Tetragonal NdIrGe3 from first principles

This crystal was modelled from LaIrGe3 (I4mm) by replacing La by Nd.

Structure relaxed by PBEsol in the program VASP. Relaxed separately: the machine-learned potential PET-OMat-S.

Computing times, on virtual CPUs of a shared Intel Xeon server
Method | k-points | One run
PBEsol (VASP) | 8×8×8 | 3.2 min on 2 CPUs
PET-OMat-S | n/a | under 1 s on 1 CPU
One run is the wall time to compute the 5-atom cell from scratch, at fixed geometry with those k-points, plus any analysis of its bands, orbitals and charges, which differs between methods.

PBEsol: Without U the 4f levels lie too near the Fermi level. The density of states is a broadened average over interpolated bands, and can be 20% or more from the value at the Fermi level itself. The spins were started parallel, and another order may lie lower.

Property | Method and value
Formation energy (eV/atom) | PBEsol gives −0.718, PET-OMat-S gives −0.654
Spin moment per atom (μB) | PBEsol gives 0.66
Volume per atom (Å³) | PBEsol gives 19.13, PET-OMat-S gives 20.05
Bulk modulus (GPa) | PET-OMat-S gives 98
Density of states at E_F (states/eV per atom) | PBEsol gives 1.18

It has no band gap in PBEsol, and the states at the Fermi level are mainly Nd f.

At 0 K, PET-OMat-S finds it unstable, with imaginary vibration in a supercell of 40 atoms (down to 48i cm⁻¹).

The crystal is tetragonal (I4mm). Its primitive cell in extended XYZ format, in Å:
5
Lattice="-4.368 0 0 0 4.368 0 2.184 -2.184 -5.0143" pbc="T T T"
Ge 0 2.184 -1.571
Ge -2.184 0 -1.571
Ge 0 0 -0.002
Nd 0 0 -4.214
Ir -2.184 2.184 -2.641